Relaxed structures: AlB2As3

Hydrostatic pressure was applied to AlB2As3. The atoms and the lattice relaxed at each pressure.

AlB2As3 (P-3m1), at 1.5 GPa, relaxed in PBE+D3(BJ):
{"group": "P-3m1", "cell": {"a": 3.344, "c": 19.582}, "sites": [["Al", "2c", 0, 0, 0.1525], ["As", "2d", "1/3", "2/3", 0.2896], ["As", "2d", "1/3", "2/3", 0.5807], ["As", "2d", "1/3", "2/3", 0.9278], ["B", "2c", 0, 0, 0.2602], ["B", "2c", 0, 0, 0.455]]}

AlB2As3 (P-3m1), at 3 GPa, relaxed in PBE+D3(BJ):
{"group": "P-3m1", "cell": {"a": 3.331, "c": 19.322}, "sites": [["Al", "2c", 0, 0, 0.1503], ["As", "2d", "1/3", "2/3", 0.2889], ["As", "2d", "1/3", "2/3", 0.5816], ["As", "2d", "1/3", "2/3", 0.9309], ["B", "2c", 0, 0, 0.259], ["B", "2c", 0, 0, 0.4546]]}
